Relaxed structures: GaSe

In strained GaSe, one Se atom in 14 (site 1 of 2) was replaced by Cl, As or Sb. All runs used one cell of 28 atoms, in which the atoms and the lattice normal to the strained plane relaxed.

Cl substituting for Se (site 1 of 2) in GaSe (R3m), under -1% of biaxial strain in the (0001) plane, 1 in 14, relaxed in PBE+D3(BJ) (GPAW):
{"group": "R3", "cell": {"a": 9.901, "c": 23.927}, "sites": [["Cl", "3a", 0, 0, 0.5276], ["Ga", "3a", 0, 0, 0.2324], ["Ga", "3a", 0, 0, 0.335], ["Ga", "9b", 0.0498, 0.24, 0.9001], ["Ga", "9b", 0.0506, 0.2402, 0.0026], ["Ga", "9b", 0.1274, 0.7183, 0.2365], ["Ga", "9b", 0.1416, 0.7161, 0.3384], ["Se", "3a", 0, 0, 0.7199], ["Se", "9b", 0.0449, 0.2352, 0.3874], ["Se", "9b", 0.0483, 0.24, 0.1816], ["Se", "9b", 0.1443, 0.7164, 0.5157], ["Se", "9b", 0.1458, 0.7162, 0.72]]}

As substituting for Se (site 1 of 2) in GaSe (R3m), under -1% of biaxial strain in the (0001) plane, 1 in 14, relaxed in PBE+D3(BJ) (GPAW):
{"group": "R3", "cell": {"a": 9.901, "c": 23.472}, "sites": [["As", "3a", 0, 0, 0.5118], ["Ga", "3a", 0, 0, 0.2347], ["Ga", "3a", 0, 0, 0.3387], ["Ga", "9b", 0.0458, 0.2376, 0.901], ["Ga", "9b", 0.0473, 0.2382, 0.0053], ["Ga", "9b", 0.1421, 0.7151, 0.3359], ["Ga", "9b", 0.1496, 0.7137, 0.2306], ["Se", "3a", 0, 0, 0.7199], ["Se", "9b", 0.0449, 0.2353, 0.1838], ["Se", "9b", 0.0487, 0.2384, 0.3894], ["Se", "9b", 0.1414, 0.7142, 0.7222], ["Se", "9b", 0.1427, 0.7116, 0.5174]]}

Sb substituting for Se (site 1 of 2) in GaSe (R3m), under -1% of biaxial strain in the (0001) plane, 1 in 14, relaxed in PBE+D3(BJ) (GPAW):
{"group": "R3", "cell": {"a": 9.901, "c": 23.695}, "sites": [["Ga", "3a", 0, 0, 0.2354], ["Ga", "3a", 0, 0, 0.3382], ["Ga", "9b", 0.0421, 0.2356, 0.902], ["Ga", "9b", 0.0463, 0.2368, 0.0053], ["Ga", "9b", 0.1406, 0.7146, 0.3356], ["Ga", "9b", 0.1419, 0.7166, 0.2314], ["Sb", "3a", 0, 0, 0.5066], ["Se", "3a", 0, 0, 0.7182], ["Se", "9b", 0.0406, 0.2321, 0.1845], ["Se", "9b", 0.0485, 0.2384, 0.3887], ["Se", "9b", 0.141, 0.7135, 0.7222], ["Se", "9b", 0.1422, 0.7072, 0.5181]]}
